Re3Pb (P4mm)

Re3Pb was derived from Mn3Ge (Pm-3m) by replacing Ge by Pb, then replacing Mn by Re.

How was it computed?
r2SCAN: meta-GGA DFT (VASP), gave the structure
PBEsol: plane-wave DFT (VASP), relaxed for itself
MACE-MPA-0: machine-learned potential, relaxed for itself
LDA: plane-wave DFT (GPAW), at the r2SCAN geometry

Computing times, on virtual CPUs of a shared Intel Xeon server
Method | k-points | One run
r2SCAN (VASP) | 10×10×5 | not given
r2SCAN (GPAW) | 10×10×5 | 5.4 min on 8 CPUs
PBEsol (VASP) | 10×10×5 | not given
LDA (GPAW) | 10×10×5 | 8 min on 2 CPUs
mBEEF (VASP) | 10×10×5 | not given
rSCAN (VASP) | 10×10×5 | not given
MACE-MPA-0 | n/a | under 1 s on 1 CPU
One run is the wall time to compute the 8-atom cell from scratch, at fixed geometry with those k-points, plus any analysis of its bands, orbitals and charges, which differs between methods.

A machine-learned potential finds that this structure, once disturbed, distorts and gains at least 272 meV per atom. The density of states is a broadened average over interpolated bands, and can be 20% or more from the value at the Fermi level itself.

Where are the atoms?
The crystal is tetragonal (P4mm). Its 8-atom cell in POSCAR format:
Re3Pb
1.0
4.1138 0 0
0 4.1138 0
0 0 8.5114
Re Pb
6 2
Direct
0 0.5 0.2667
0.5 0 0.2667
0.5 0.5 0.9332
0 0.5 0.7667
0.5 0 0.7667
0.5 0.5 0.4332
0 0 0.0334
0 0 0.5334

What does the calculation predict?
Property | Method and value
Formation energy (eV/atom) | r2SCAN gives 0.976, PBEsol gives 0.990, MACE-MPA-0 gives 1.064
Volume per atom (Å³) | r2SCAN gives 18.01, PBEsol gives 17.54, MACE-MPA-0 gives 17.78
Density of states within 0.4 eV of E_F (states/eV per atom) | r2SCAN gives 0.73, PBEsol gives 0.80, LDA gives 0.80

It has no band gap in r2SCAN, and the states at the Fermi level are mainly Re d.

What is known of its stability?
At 0 K, MACE-MPA-0 finds it unstable, with imaginary vibration at the zone centre (down to 76i cm⁻¹). In r2SCAN it is unstable against its elements.